Relaxed structures: BaTiO3

One point defect at a time was put into strained BaTiO3: Ba vacancy; Ti interstitial. The perfect cell has 40 atoms. Its lattice was held, and the atoms relaxed.

BaTiO3 (P4mm), under -1% of biaxial strain in the (001) plane, relaxed in PBE (Quantum ESPRESSO):
{"group": "P4mm", "cell": {"a": 3.951, "c": 4.305}, "sites": [["Ba", "1b", 0.5, 0.5, 0.5961], ["O", "1a", 0, 0, 0.5331], ["O", "2c", 0, 0.5, 0.0585], ["Ti", "1a", 0, 0, 0.1137]]}

A neutral Ba vacancy in BaTiO3 (P4mm), under -1% of biaxial strain in the (001) plane, 40-atom cell, relaxed in PBE (Quantum ESPRESSO):
{"group": "I4mm", "cell": {"a": 11.176, "c": 8.61}, "sites": [["Ba", "2a", 0, 0, 0.7962], ["Ba", "4b", 0, 0.5, 0.2947], ["Ba", "8c", 0.2472, 0.2472, 0.2963], ["O", "8c", 0.1271, 0.1271, 0.5342], ["O", "8c", 0.1273, 0.1273, 0.0263], ["O", "8d", 0, 0.2498, 0.7628], ["O", "8d", 0, 0.254, 0.2687], ["O", "16e", 0.1243, 0.3746, 0.0292], ["Ti", "8d", 0, 0.2456, 0.0632], ["Ti", "8d", 0, 0.2468, 0.5542]]}

A neutral Ti interstitial in BaTiO3 (P4mm), under -1% of biaxial strain in the (001) plane, 40-atom cell, spin-polarized, relaxed in PBE (Quantum ESPRESSO):
{"group": "I4mm", "cell": {"a": 11.176, "c": 8.61}, "sites": [["Ba", "2a", 0, 0, 0.3543], ["Ba", "2a", 0, 0, 0.7322], ["Ba", "4b", 0, 0.5, 0.2999], ["Ba", "8c", 0.2497, 0.2497, 0.2968], ["O", "8c", 0.1248, 0.1248, 0.0212], ["O", "8c", 0.1286, 0.1286, 0.5352], ["O", "8d", 0, 0.2493, 0.269], ["O", "8d", 0, 0.2531, 0.7693], ["O", "16e", 0.124, 0.3756, 0.0314], ["Ti", "2a", 0, 0, 0.0436], ["Ti", "8d", 0, 0.2547, 0.0566], ["Ti", "8d", 0, 0.2577, 0.5581]]}
